Sc4Te3Se (Pm-3m)

This crystal was modelled from Sc4Te3Se (Cmmm) by rearranging the Se and Te atoms into a pattern of space group Imma.

The geometry is from r2SCAN (VASP, 450 eV cutoff) under symmetry constraints. Values from PBEsol (Quantum ESPRESSO) and the machine-learned potential PET-MAD-S 1.6 follow a separate relaxation.

Computing times, on virtual CPUs of a shared Intel Xeon server
Method | k-points | One run
r2SCAN (VASP) | 5×5×5 | not given
PBEsol (Quantum ESPRESSO) | 5×5×5 | 2.6 min on 6 CPUs
MS-B86bl (VASP) | 5×5×5 | not given
PET-MAD-S 1.6 | n/a | under 1 s on 1 CPU
One run is the wall time to compute the 16-atom cell from scratch, at fixed geometry with those k-points, plus any analysis of its bands, orbitals and charges, which differs between methods.

A machine-learned potential finds that this structure, once disturbed, distorts and gains at least 45 meV per atom. The density of states is a broadened average over interpolated bands, and can be 20% or more from the value at the Fermi level itself.

Method | Formation energy (eV/atom) | Volume per atom (Å³) | Bulk modulus (GPa) | Density of states within 0.4 eV of E_F (states/eV per atom)
r2SCAN | −1.362 | 24.41 | n/a | 0.82
PBEsol | −1.247 | 23.31 | n/a | 0.77
PET-MAD-S 1.6 | −1.389 | 24.26 | 71 | n/a

It has no band gap in r2SCAN, and the states at the Fermi level are mainly Sc d.

At 0 K, PET-MAD-S 1.6 finds it unstable, with imaginary vibration at the zone centre (down to 57i cm⁻¹). In r2SCAN another ordering, of space group Cmmm, lies 50 meV/atom lower.

The crystal is cubic (Pm-3m). Its 16-atom cell in POSCAR format:
Sc4Te3Se
1.0
0 0 8.2052
4.1026 -5.8019 4.1026
4.1026 5.8019 4.1026
Sc Te Se
8 6 2
Direct
0.75 0.25 0.25
0.25 0.25 0.25
0.25 0.75 0.75
0.75 0.75 0.75
0.75 0.75 0.25
0.25 0.75 0.25
0.75 0.25 0.75
0.25 0.25 0.75
0.25 0 0
0.75 0 0
0.75 0.5 0.5
0.25 0.5 0.5
0.25 0 0.5
0.25 0.5 0
0.75 0 0.5
0.75 0.5 0